Relaxed structures: BaRh2F12

In BaRh2F12, one F atom in 24 (site 2 of 6) was replaced by O or Cl. All runs used one cell of 30 atoms, in which the atoms and the lattice relaxed.

O substituting for F (site 2 of 6) in BaRh2F12 (P-1), 1 in 24, spin-polarized, relaxed in r2SCAN+D3(BJ):
30
Lattice="-3.2495 5.5275 -0.6793 -6.2906 -3.7747 -0.3295 2.23 0.5457 8.9066" pbc="T T T"
F -5.806 3.235 -0.34
F -7.396 -1.346 -0.111
F -7.829 1.638 0.131
F -3.047 0.767 0.638
F -3.409 3.427 1.117
F -4.929 -1.273 1.188
Rh -6.994 2.98 1.229
F -5.762 1.642 1.68
Rh -2.208 2.11 1.73
F -0.935 0.807 2.196
F -1.283 3.413 2.635
F -2.795 -1.234 2.769
F -3.287 1.675 3.11
O -4.78 -2.884 3.277
F -3.808 4.481 3.892
F -5.291 -0.189 4.083
F -5.771 2.728 4.362
F -0.991 1.852 4.906
F -1.347 4.465 5.328
Rh -6.362 -0.605 5.474
F -2.896 -0.182 5.519
F -3.65 2.735 5.893
Rh -1.616 -1.483 5.963
F -5.168 -1.916 6.12
F -5.548 0.754 6.564
F -0.798 -0.124 7.057
F -1.175 2.854 7.312
F -2.708 -1.823 7.465
Ba -1.709 5.629 7.892
Ba -3.187 1.067 8.018

O substituting for F (site 2 of 6) in BaRh2F12 (P-1), 1 in 24, spin-polarized, relaxed in rVV10:
30
Lattice="-3.2692 5.5225 -0.682 -6.3119 -3.7643 -0.3537 2.2597 0.5586 8.9738" pbc="T T T"
F -5.841 3.244 -0.367
F -7.415 -1.335 -0.142
F -7.892 1.608 0.12
F -3.08 0.746 0.659
F -3.48 3.414 1.143
F -4.988 -1.246 1.201
Rh -7.044 2.98 1.245
F -5.775 1.623 1.695
Rh -2.232 2.11 1.765
F -0.95 0.785 2.247
F -1.315 3.432 2.707
F -2.799 -1.205 2.797
F -3.32 1.685 3.202
O -4.814 -2.893 3.318
F -3.778 4.481 3.853
F -5.275 -0.188 4.033
F -5.769 2.725 4.347
F -0.974 1.848 4.893
F -1.33 4.501 5.352
Rh -6.362 -0.589 5.477
F -2.875 -0.136 5.516
F -3.608 2.756 5.92
Rh -1.59 -1.465 5.974
F -5.123 -1.889 6.136
F -5.524 0.792 6.572
F -0.751 -0.086 7.073
F -1.179 2.859 7.378
F -2.715 -1.798 7.514
Ba -1.691 5.645 7.965
Ba -3.185 1.073 8.093

Cl substituting for F (site 2 of 6) in BaRh2F12 (P-1), 1 in 24, spin-polarized, relaxed in r2SCAN+D3(BJ):
30
Lattice="-3.2554 5.535 -0.6371 -6.3272 -3.7861 -0.2467 2.1056 0.5629 9.0913" pbc="T T T"
F -5.805 3.266 -0.296
F -7.413 -1.36 0.003
F -7.82 1.654 0.177
F -3.061 0.795 0.656
F -4.919 -1.28 1.224
F -3.374 3.464 1.174
Rh -6.959 2.984 1.262
F -5.737 1.632 1.704
Rh -2.2 2.109 1.759
F -0.959 0.761 2.202
F -1.238 3.368 2.681
F -2.752 -1.274 2.803
F -3.289 1.68 3.139
Cl -4.972 -2.986 3.612
F -3.961 4.456 4.116
F -5.495 -0.172 4.376
F -5.899 2.719 4.603
F -1.116 1.901 5.083
F -1.516 4.525 5.581
F -3.036 -0.188 5.699
Rh -0.23 3.222 6.029
Rh -1.758 -1.483 6.163
F -3.797 2.753 6.152
F -5.347 -1.873 6.423
F -5.736 0.796 6.877
F -0.938 -0.114 7.24
F -1.327 2.894 7.539
F -2.853 -1.807 7.667
Ba -1.824 5.685 8.115
Ba -3.327 1.058 8.236

Cl substituting for F (site 2 of 6) in BaRh2F12 (P-1), 1 in 24, spin-polarized, relaxed in rVV10:
30
Lattice="-3.2713 5.524 -0.6715 -6.348 -3.7713 -0.2486 2.1361 0.5229 9.1407" pbc="T T T"
F -5.841 3.304 -0.312
F -7.432 -1.325 -0.008
F -7.852 1.626 0.138
F -3.086 0.783 0.659
F -3.436 3.482 1.171
F -4.979 -1.245 1.27
Rh -7.006 2.985 1.269
F -5.735 1.628 1.705
Rh -2.225 2.131 1.784
F -0.968 0.754 2.23
F -1.268 3.407 2.762
F -2.805 -1.227 2.89
F -3.322 1.719 3.216
Cl -5.022 -3.059 3.648
F -3.915 4.353 4.032
F -5.454 -0.242 4.318
F -5.889 2.639 4.543
F -1.134 1.843 5.075
F -1.481 4.511 5.543
F -3.005 -0.21 5.669
Rh -0.207 3.169 6.022
Rh -1.735 -1.53 6.167
F -3.756 2.718 6.169
F -5.318 -1.926 6.41
F -5.682 0.763 6.856
F -0.887 -0.13 7.246
F -1.335 2.867 7.577
F -2.882 -1.821 7.712
Ba -1.799 5.656 8.134
Ba -3.293 1.009 8.288
